Ag2Sb2MnSe6 (C2)

Ag2Sb2MnSe6 was built from Ag2Sb2MnS6 (C2/m) by replacing S by Se, then rearranging the Mn and Sb atoms into a pattern of space group C2.

Method
r2SCAN: meta-GGA DFT (our DFT code), gave the structure
HSE06: hybrid DFT (our DFT code), at the r2SCAN geometry

Computing times, on virtual CPUs of a shared AMD EPYC server
Method | k-points | One run
r2SCAN (our DFT code) | 5×4×4 | 4 min on 6 CPUs
r2SCAN (VASP) | 5×4×4 | not given
r2SCAN+rVV10 (our DFT code) | 5×4×4 | 2 min on 6 CPUs
HSE06 (our DFT code) | 5×4×4 | 4.6 min on 16 CPUs
PBEsol+DMFT (w2dynamics) | 6×4×4 | not given
One run is the wall time to compute the 22-atom cell from scratch, at fixed geometry with those k-points, plus any analysis of its bands, orbitals and charges, which differs between methods. DMFT's k-points and times are for primitive cells, which can have fewer atoms, and one run covers its bands and all the iterations of its loop.

r2SCAN tends to overstate a metal's moments. The formation energy's elemental references include antiferromagnetic fcc Mn. HSE06 tends to make a metal's bands too wide and its moments too large, so a GGA is often nearer to measurement. The density of states is a broadened average over interpolated bands, and can be 20% or more from the value at the Fermi level itself. Bulk Ag2Sb2MnSe6 (C2 order with 44% unlike pairs) was computed with parallel spins. At its relaxed geometry under PBEsol, one antiparallel start ends about 30 meV per magnetic atom higher, and no other order was tried. That test may not hold for r2SCAN, which finds much larger moments. The k-mesh alone can make changes of about 3% in the density of states, so its trend here is hardly resolved.

Structure
data_Ag2Sb2MnSe6
_symmetry_space_group_name_H-M 'C2'
_symmetry_Int_Tables_number 5
_cell_length_a 13.352
_cell_length_b 11.781
_cell_length_c 6.799
_cell_angle_alpha 90
_cell_angle_beta 99.54
_cell_angle_gamma 90
loop_
_atom_site_label
_atom_site_fract_x
_atom_site_fract_y
_atom_site_fract_z
Se1 0.3904 0.2396 0.1461
Se2 0.1306 0.2517 0.3704
Se3 0.3804 0.4083 0.6159
Se4 0.3827 0.9329 0.1133
Se5 0.1187 0.5896 0.3774
Se6 0.3697 0.5809 0.1249
Mn1 0 0.7451 0.5
Sb1 0 0.2544 0
Ag1 0.2495 0.4154 0.2487
Ag2 0.2464 0.0792 0.2626
Mn2 0 0.5882 0
Sb2 0 0.0772 0.5
Sb3 0 0.9106 0
Sb4 0 0.4294 0.5

Properties
Method | Formation energy (eV/atom) | Spin moment per atom (μB) | Volume per atom (Å³) | Density of states within 0.4 eV of E_F (states/eV per atom)
r2SCAN | −0.328 | 0.35 | 23.97 | 0.38
HSE06 | n/a | 0.37 | n/a | 0.33

It has no band gap in r2SCAN. It has none in HSE06 either. Dynamical mean-field theory (PBEsol+DMFT in w2dynamics; U = 6 eV and J = 0.76 eV on Mn d; a static U of 2 eV on Sb p and 3 eV on Se p) describes the paramagnet at 600 K. Such results depend on U and J, and some true Mott insulators stay metals. The paramagnet is a metal whose carriers scatter off the localised d electrons of Mn, so no mass enhancement is given. It has unscreened d moments of up to 4.2 μB.

Stability
At 0 K, the machine-learned potential MACE-MPA-0 finds no imaginary vibration in a supercell of 44 atoms. In r2SCAN another ordering, of space group C2/m, lies 6 meV/atom lower.